Relaxed structures: VO2

A uniaxial stress strained VO2 along [001]. Positive strain is tensile. The atoms and the rest of the lattice relaxed, so that the only stress is the imposed one.

VO2 (P42/mnm), -1.2% uniaxial strain along [001], spin-polarized, relaxed in PBE (VASP):
{"group": "P4_2/mnm", "cell": {"a": 4.604, "c": 2.808}, "sites": [["O", "4f", 0.2007, 0.7993, 0.5], ["V", "2a", 0, 0, 0]]}

VO2 (P42/mnm), -1.2% uniaxial strain along [001], spin-polarized, relaxed in PBEsol (CP2K):
{"group": "P4_2/mnm", "cell": {"a": 4.562, "c": 2.787}, "sites": [["O", "4f", 0.2012, 0.7988, 0.5], ["V", "2a", 0, 0, 0]]}

VO2 (P42/mnm), -2.4% uniaxial strain along [001], spin-polarized, relaxed in PBE (VASP):
{"group": "P4_2/mnm", "cell": {"a": 4.621, "c": 2.774}, "sites": [["O", "4f", 0.201, 0.799, 0.5], ["V", "2a", 0, 0, 0]]}

VO2 (P42/mnm), -2.4% uniaxial strain along [001], spin-polarized, relaxed in PBEsol (CP2K):
{"group": "P4_2/mnm", "cell": {"a": 4.577, "c": 2.753}, "sites": [["O", "4f", 0.202, 0.798, 0.5], ["V", "2a", 0, 0, 0]]}

VO2 (P42/mnm), -3.6% uniaxial strain along [001], spin-polarized, relaxed in PBE (VASP):
{"group": "P4_2/mnm", "cell": {"a": 4.635, "c": 2.74}, "sites": [["O", "4f", 0.2023, 0.7977, 0.5], ["V", "2a", 0, 0, 0]]}

VO2 (P42/mnm), -3.6% uniaxial strain along [001], spin-polarized, relaxed in PBEsol (CP2K):
{"group": "P4_2/mnm", "cell": {"a": 4.593, "c": 2.719}, "sites": [["O", "4f", 0.203, 0.797, 0.5], ["V", "2a", 0, 0, 0]]}

VO2 (P42/mnm), -3.6% uniaxial strain along [001], other dimensions held, spin-polarized, relaxed in PBE (VASP):
{"group": "P4_2/mnm", "cell": {"a": 4.589, "c": 2.74}, "sites": [["O", "4f", 0.203, 0.797, 0.5], ["V", "2a", 0, 0, 0]]}

VO2 (P42/mnm), -3.6% uniaxial strain along [001], other dimensions held, spin-polarized, relaxed in PBEsol (CP2K):
{"group": "P4_2/mnm", "cell": {"a": 4.545, "c": 2.719}, "sites": [["O", "4f", 0.2036, 0.7964, 0.5], ["V", "2a", 0, 0, 0]]}
